Relaxed structures: LuVO4

One point defect at a time was put into LuVO4: V vacancy; Lu vacancy. The perfect cell has 36 atoms. Its lattice was held, and the atoms relaxed.

A neutral V vacancy in LuVO4 (I41/amd), 36-atom cell, spin-polarized, relaxed in r2SCAN:
{"group": "I-4m2", "cell": {"a": 7.016, "c": 18.645}, "sites": [["Lu", "2a", 0, 0, 0], ["Lu", "2c", 0, 0.5, 0.25], ["Lu", "4e", 0, 0, 0.3356], ["Lu", "4f", 0, 0.5, 0.5803], ["O", "8i", 0, 0.1816, 0.5643], ["O", "8i", 0, 0.1873, 0.2244], ["O", "8i", 0, 0.1875, 0.8923], ["O", "8i", 0, 0.3135, 0.0248], ["O", "8i", 0, 0.3138, 0.6908], ["O", "8i", 0, 0.3142, 0.3576], ["V", "2d", 0, 0.5, 0.75], ["V", "4e", 0, 0, 0.1664], ["V", "4f", 0, 0.5, 0.0836]]}

A neutral V vacancy in LuVO4 (I41/amd), 36-atom cell, spin-polarized, relaxed in PBE:
{"group": "I-4m2", "cell": {"a": 7.093, "c": 18.768}, "sites": [["Lu", "2a", 0, 0, 0], ["Lu", "2d", 0, 0.5, 0.75], ["Lu", "4e", 0, 0, 0.3307], ["Lu", "4f", 0, 0.5, 0.0863], ["O", "8i", 0, 0.1857, 0.1081], ["O", "8i", 0, 0.1863, 0.7747], ["O", "8i", 0, 0.1868, 0.4416], ["O", "8i", 0, 0.3125, 0.9742], ["O", "8i", 0, 0.3131, 0.316], ["O", "8i", 0, 0.3131, 0.6421], ["V", "2b", 0, 0, 0.5], ["V", "4e", 0, 0, 0.1668], ["V", "4f", 0, 0.5, 0.5834]]}

A neutral Lu vacancy in LuVO4 (I41/amd), 36-atom cell, spin-polarized, relaxed in r2SCAN:
{"group": "I-4m2", "cell": {"a": 7.016, "c": 18.645}, "sites": [["Lu", "2b", 0, 0, 0.5], ["Lu", "4e", 0, 0, 0.1707], ["Lu", "4f", 0, 0.5, 0.0838], ["O", "8i", 0, 0.183, 0.7257], ["O", "8i", 0, 0.1877, 0.0581], ["O", "8i", 0, 0.1894, 0.3924], ["O", "8i", 0, 0.3014, 0.8644], ["O", "8i", 0, 0.3131, 0.5251], ["O", "8i", 0, 0.3138, 0.1914], ["V", "2a", 0, 0, 0], ["V", "2c", 0, 0.5, 0.25], ["V", "4e", 0, 0, 0.332], ["V", "4f", 0, 0.5, 0.5832]]}

A neutral Lu vacancy in LuVO4 (I41/amd), 36-atom cell, spin-polarized, relaxed in PBE:
{"group": "I-4m2", "cell": {"a": 7.093, "c": 18.768}, "sites": [["Lu", "2b", 0, 0, 0.5], ["Lu", "4e", 0, 0, 0.1701], ["Lu", "4f", 0, 0.5, 0.0832], ["O", "8i", 0, 0.1817, 0.7251], ["O", "8i", 0, 0.188, 0.0577], ["O", "8i", 0, 0.1895, 0.3927], ["O", "8i", 0, 0.3002, 0.8655], ["O", "8i", 0, 0.3129, 0.5253], ["O", "8i", 0, 0.314, 0.1915], ["V", "2a", 0, 0, 0], ["V", "2c", 0, 0.5, 0.25], ["V", "4e", 0, 0, 0.3327], ["V", "4f", 0, 0.5, 0.5839]]}
